Relaxed structures: K2ZnSi2O6

In K2ZnSi2O6, one O atom in 24 (site 4 of 4) was replaced by P or S. All runs used one cell of 44 atoms, in which the atoms and the lattice relaxed.

K2ZnSi2O6 (C2221), relaxed in HSE06:
{"group": "C222_1", "cell": {"a": 6.381, "b": 9.593, "c": 10.452}, "sites": [["K", "8c", 0.1011, 0.1751, 0.9239], ["O", "4a", 0.0188, 0.5, 0], ["O", "4b", 0, 0.4524, 0.75], ["O", "8c", 0.1422, 0.0788, 0.3743], ["O", "8c", 0.198, 0.3214, 0.1645], ["Si", "8c", 0.1519, 0.4832, 0.1373], ["Zn", "4b", 0, 0.1943, 0.25]]}

P substituting for O (site 4 of 4) in K2ZnSi2O6 (C2221), 1 in 24, spin-polarized, relaxed in HSE06:
44
Lattice="-6.4937 -0.0279 -0.0187 -0.0426 -9.7308 -0.0021 3.2991 4.8815 10.507" pbc="T T T"
O -6.413 -4.991 -0.018
K -5.241 -1.553 0.468
K -2.654 -6.37 0.818
O -1.103 -8.575 1.279
O -4.342 -4.107 1.347
Si -2.226 0.067 1.398
Si -5.61 -5.081 1.459
P -1.527 -2.005 1.573
O -5.223 -6.62 1.75
Zn -3.287 -3.103 2.638
O -3.254 0.437 2.625
Zn 0.011 -7.813 2.662
O -0.135 -4.55 2.662
O -4.433 -1.798 3.593
O -1.248 -6.717 3.719
Si -4.215 -0.221 3.796
Si -1.065 -5.132 3.884
O -2.455 -4.321 3.938
O 0.92 0.666 3.866
K -3.904 -6.659 4.45
K -0.462 -1.871 4.562
O -3.406 0.021 5.246
O -0.211 -4.813 5.29
K -0.675 1.635 5.997
K -3.845 -3.171 6.062
O -2.32 -5.637 6.646
O 0.93 -0.709 6.626
Si -1.019 -4.703 6.749
Si -4.232 0.165 6.688
O -1.304 -3.142 7.041
O 1.98 1.755 6.993
O -0.025 -5.318 7.912
Zn -0.014 -1.884 7.869
O -3.257 -0.446 7.869
Zn -3.252 2.963 7.877
O 1.302 -3.109 8.642
O -2.009 1.711 8.788
Si 0.997 -4.641 9.013
O -0.937 -0.734 9.127
Si -2.283 0.148 9.061
O 2.348 4.171 9.149
K 0.643 1.569 9.4
K -2.683 -3.022 9.682
O 0.16 -4.699 10.472

P substituting for O (site 4 of 4) in K2ZnSi2O6 (C2221), 1 in 24, spin-polarized, relaxed in PBEsol:
44
Lattice="-6.3899 -0.044 -0.0119 -0.0662 -9.6764 -0.0161 3.2476 4.8776 10.4881" pbc="T T T"
O -6.357 -4.968 -0.016
K -5.141 -1.559 0.419
K -2.601 -6.331 0.855
O -1.061 -8.51 1.235
O -4.253 -4.058 1.3
Si -2.171 0.072 1.398
Si -5.525 -5.037 1.457
P -1.479 -2.004 1.553
O -5.124 -6.578 1.769
Zn -0.01 -7.74 2.649
Zn -3.232 -3.038 2.605
O -3.195 0.476 2.631
O -0.145 -4.465 2.661
O -4.426 -1.785 3.552
O -1.303 -6.661 3.672
Si -4.161 -0.211 3.792
Si -1.083 -5.074 3.873
O 0.881 0.724 3.914
O -2.467 -4.236 3.957
K -3.916 -6.59 4.454
K -0.54 -1.812 4.565
O -3.315 -0.02 5.241
O -0.198 -4.794 5.281
K -3.842 -3.151 6.019
K -0.692 1.646 5.983
O -2.354 -5.615 6.592
O 0.87 -0.716 6.58
Si -1.039 -4.684 6.732
Si -4.177 0.14 6.671
O -1.328 -3.118 7.035
O 1.924 1.755 6.967
O -0.063 -5.334 7.905
Zn -0.015 -1.891 7.853
O -3.217 -0.489 7.865
Zn -3.202 2.92 7.86
O 1.327 -3.113 8.565
O -1.932 1.692 8.742
Si 0.973 -4.63 8.99
Si -2.238 0.132 9.049
O -0.897 -0.773 9.159
O 2.332 4.091 9.191
K 0.683 1.518 9.409
K -2.61 -3.008 9.667
O 0.111 -4.62 10.443

P substituting for O (site 4 of 4) in K2ZnSi2O6 (C2221), 1 in 24, spin-polarized, relaxed in r2SCAN:
44
Lattice="-6.3932 -0.0435 -0.0128 -0.0655 -9.6868 -0.0004 3.2504 4.8656 10.4872" pbc="T T T"
O -6.352 -4.979 -0.006
K -5.14 -1.543 0.434
K -2.572 -6.333 0.831
O -1.064 -8.544 1.265
O -4.259 -4.088 1.317
Si -2.178 0.068 1.401
Si -5.525 -5.063 1.46
P -1.495 -2.007 1.564
O -5.132 -6.602 1.753
Zn -3.24 -3.068 2.619
O -3.198 0.449 2.634
Zn 0 -7.763 2.663
O -0.126 -4.512 2.676
O -4.418 -1.794 3.562
O -1.285 -6.677 3.69
Si -4.161 -0.226 3.796
Si -1.068 -5.097 3.884
O 0.891 0.702 3.906
O -2.443 -4.26 3.959
K -3.925 -6.603 4.461
K -0.561 -1.818 4.579
O -3.328 -0.033 5.244
O -0.199 -4.816 5.294
K -3.862 -3.177 6.031
K -0.711 1.628 5.989
O -2.336 -5.625 6.615
O 0.876 -0.711 6.594
Si -1.03 -4.694 6.741
Si -4.177 0.137 6.672
O -1.316 -3.133 7.029
O 1.939 1.747 6.957
O -0.057 -5.317 7.919
Zn -0.022 -1.888 7.855
O -3.227 -0.48 7.869
Zn -3.205 2.926 7.859
O 1.302 -3.105 8.609
O -1.963 1.681 8.763
Si 0.974 -4.626 9.007
O -0.914 -0.767 9.149
Si -2.254 0.124 9.057
O 2.338 4.127 9.164
K 0.677 1.513 9.402
K -2.588 -3.045 9.681
O 0.128 -4.645 10.461

S substituting for O (site 4 of 4) in K2ZnSi2O6 (C2221), 1 in 24, relaxed in HSE06:
44
Lattice="-6.4426 -0.0234 -0.0147 -0.0355 -9.7123 0.0343 3.2634 4.8302 10.4997" pbc="T T T"
K -5.343 -1.555 0.555
K -2.615 -6.422 0.835
O -1.046 -8.702 1.317
O -4.299 -4.114 1.38
Si -2.232 -0.013 1.384
Si -5.578 -5.08 1.461
O -5.21 -6.623 1.745
S -1.627 -1.989 1.666
O -0.172 -4.544 2.639
O -3.274 0.396 2.58
Zn -0.006 -7.821 2.687
Zn -3.333 -3.122 2.727
O -4.469 -1.788 3.592
O -1.281 -6.706 3.697
Si -4.201 -0.22 3.799
Si -1.067 -5.127 3.883
O 0.913 0.705 3.904
O -2.445 -4.299 3.991
K -3.911 -6.629 4.516
K -0.557 -1.815 4.571
O -3.354 -0.003 5.23
O -0.179 -4.841 5.276
K -0.658 1.64 6.014
K -3.832 -3.183 6.118
O 0.944 -0.739 6.625
O -2.27 -5.659 6.659
Si -0.972 -4.716 6.745
Si -4.172 0.147 6.683
O -1.266 -3.16 7.038
O 1.987 1.729 6.988
O -3.183 -0.468 7.847
O 0.043 -5.322 7.891
Zn 0.008 -1.897 7.885
Zn -3.196 2.938 7.878
O 1.298 -3.112 8.723
O -1.969 1.691 8.813
Si 1.015 -4.66 9.042
Si -2.243 0.126 9.065
O 2.381 4.167 9.135
O -0.902 -0.76 9.16
K 0.692 1.564 9.501
K -2.606 -3.085 9.718
O 0.148 -4.778 10.481
O -3.101 -0.13 10.479

S substituting for O (site 4 of 4) in K2ZnSi2O6 (C2221), 1 in 24, relaxed in PBEsol:
44
Lattice="-6.3646 -0.0238 -0.0101 -0.0359 -9.6444 0.036 3.2168 4.795 10.4838" pbc="T T T"
K -5.265 -1.541 0.55
K -2.568 -6.38 0.841
O -1.006 -8.627 1.286
O -4.226 -4.059 1.342
Si -2.199 -0.011 1.38
Si -5.505 -5.038 1.46
S -1.588 -1.99 1.675
O -5.119 -6.584 1.758
O -0.176 -4.484 2.638
O -3.244 0.422 2.577
Zn -0.006 -7.761 2.686
Zn -3.289 -3.084 2.719
O -4.454 -1.789 3.583
O -1.3 -6.675 3.685
Si -4.163 -0.216 3.801
Si -1.069 -5.088 3.885
O 0.871 0.72 3.935
O -2.449 -4.25 4.017
K -3.889 -6.584 4.521
K -0.58 -1.804 4.577
O -3.286 -0.009 5.227
O -0.152 -4.806 5.271
K -0.67 1.633 6.007
K -3.813 -3.161 6.106
O -2.277 -5.639 6.617
O 0.9 -0.753 6.583
Si -0.974 -4.69 6.735
Si -4.133 0.138 6.673
O -1.282 -3.129 7.044
O 1.933 1.726 6.982
O -3.144 -0.497 7.839
O 0.038 -5.322 7.882
Zn 0.005 -1.891 7.877
Zn -3.162 2.909 7.869
O 1.312 -3.084 8.696
O -1.92 1.689 8.794
Si 1.009 -4.636 9.033
Si -2.21 0.118 9.061
O -0.865 -0.776 9.188
O 2.378 4.112 9.163
K 0.7 1.551 9.496
K -2.558 -3.063 9.712
O 0.112 -4.736 10.463
O -3.102 -0.134 10.466
